Relaxed structures: PtNiSi2

In PtNiSi2, every Ni atom was replaced by Pd or Ir. Each began in the structure of PtNiSi2, and the atoms and the lattice relaxed within its symmetry.

PtPdSi2 (Pm), relaxed in r2SCAN (VASP):
{"group": "Pm", "cell": {"a": 8.212, "b": 3.549, "c": 8.235, "beta": 94.34}, "sites": [["Pd", "1a", 0.0941, 0, 0.4059], ["Pd", "1b", 0.4059, 0.5, 0.099], ["Pd", "1b", 0.5969, 0.5, 0.4037], ["Pd", "1b", 0.9018, 0.5, 0.5961], ["Pt", "1a", 0.4018, 0, 0.595], ["Pt", "1a", 0.5944, 0, 0.9039], ["Pt", "1a", 0.9058, 0, 0.0964], ["Pt", "1b", 0.1002, 0.5, 0.9013], ["Si", "1a", 0.2992, 0, 0.8767], ["Si", "1a", 0.377, 0, 0.3012], ["Si", "1a", 0.7996, 0, 0.3776], ["Si", "1a", 0.8791, 0, 0.801], ["Si", "1b", 0.1207, 0.5, 0.1984], ["Si", "1b", 0.2011, 0.5, 0.6204], ["Si", "1b", 0.6208, 0.5, 0.7008], ["Si", "1b", 0.7016, 0.5, 0.1226]]}

PtPdSi2 (Pm), relaxed in PBEsol (VASP):
{"group": "Pm", "cell": {"a": 8.165, "b": 3.537, "c": 8.182, "beta": 94.27}, "sites": [["Pd", "1a", 0.095, 0, 0.4082], ["Pd", "1b", 0.4048, 0.5, 0.096], ["Pd", "1b", 0.5943, 0.5, 0.403], ["Pd", "1b", 0.9012, 0.5, 0.5933], ["Pt", "1a", 0.4041, 0, 0.5956], ["Pt", "1a", 0.5954, 0, 0.9061], ["Pt", "1a", 0.9078, 0, 0.0972], ["Pt", "1b", 0.0974, 0.5, 0.901], ["Si", "1a", 0.2986, 0, 0.878], ["Si", "1a", 0.3782, 0, 0.2998], ["Si", "1a", 0.7988, 0, 0.379], ["Si", "1a", 0.8799, 0, 0.7995], ["Si", "1b", 0.1205, 0.5, 0.2002], ["Si", "1b", 0.2014, 0.5, 0.6196], ["Si", "1b", 0.6205, 0.5, 0.7011], ["Si", "1b", 0.7019, 0.5, 0.1223]]}

PtIrSi2 (Pm), relaxed in PBEsol (VASP):
{"group": "Pm", "cell": {"a": 8.093, "b": 3.547, "c": 8.127, "beta": 95.99}, "sites": [["Ir", "1a", 0.3991, 0, 0.0977], ["Ir", "1b", 0.0962, 0.5, 0.4011], ["Ir", "1b", 0.3988, 0.5, 0.5995], ["Ir", "1b", 0.6023, 0.5, 0.8993], ["Pt", "1a", 0.0964, 0, 0.8998], ["Pt", "1a", 0.6008, 0, 0.3985], ["Pt", "1a", 0.9, 0, 0.5995], ["Pt", "1b", 0.9012, 0.5, 0.0996], ["Si", "1a", 0.2954, 0, 0.3785], ["Si", "1a", 0.3859, 0, 0.7985], ["Si", "1a", 0.7948, 0, 0.8795], ["Si", "1a", 0.8879, 0, 0.3022], ["Si", "1b", 0.1266, 0.5, 0.699], ["Si", "1b", 0.2063, 0.5, 0.1288], ["Si", "1b", 0.6112, 0.5, 0.1938], ["Si", "1b", 0.697, 0.5, 0.6248]]}

PtIrSi2 (Pm), held on the lattice of PtNiSi2, relaxed in r2SCAN (VASP):
{"group": "Pm", "cell": {"a": 7.896, "b": 3.476, "c": 7.924, "beta": 95.15}, "sites": [["Ir", "1a", 0.4021, 0, 0.099], ["Ir", "1b", 0.0928, 0.5, 0.4006], ["Ir", "1b", 0.3988, 0.5, 0.5957], ["Ir", "1b", 0.5988, 0.5, 0.8986], ["Pt", "1a", 0.0976, 0, 0.9034], ["Pt", "1a", 0.6021, 0, 0.4015], ["Pt", "1a", 0.9033, 0, 0.6007], ["Pt", "1b", 0.9003, 0.5, 0.0963], ["Si", "1a", 0.2937, 0, 0.3767], ["Si", "1a", 0.3829, 0, 0.7966], ["Si", "1a", 0.7928, 0, 0.8773], ["Si", "1a", 0.8851, 0, 0.2999], ["Si", "1b", 0.1278, 0.5, 0.7011], ["Si", "1b", 0.2077, 0.5, 0.1303], ["Si", "1b", 0.6144, 0.5, 0.1964], ["Si", "1b", 0.6996, 0.5, 0.6259]]}

PtIrSi2 (Pm), held on the lattice of PtNiSi2, relaxed in PBEsol (VASP):
{"group": "Pm", "cell": {"a": 7.854, "b": 3.475, "c": 7.883, "beta": 94.93}, "sites": [["Ir", "1a", 0.4041, 0, 0.0994], ["Ir", "1b", 0.0909, 0.5, 0.4002], ["Ir", "1b", 0.3985, 0.5, 0.5935], ["Ir", "1b", 0.5967, 0.5, 0.8982], ["Pt", "1a", 0.098, 0, 0.9057], ["Pt", "1a", 0.6025, 0, 0.4036], ["Pt", "1a", 0.9055, 0, 0.6012], ["Pt", "1b", 0.8998, 0.5, 0.0942], ["Si", "1a", 0.293, 0, 0.3774], ["Si", "1a", 0.3834, 0, 0.7957], ["Si", "1a", 0.7919, 0, 0.8778], ["Si", "1a", 0.8851, 0, 0.2986], ["Si", "1b", 0.1271, 0.5, 0.7022], ["Si", "1b", 0.2083, 0.5, 0.1294], ["Si", "1b", 0.6141, 0.5, 0.1978], ["Si", "1b", 0.7009, 0.5, 0.6251]]}
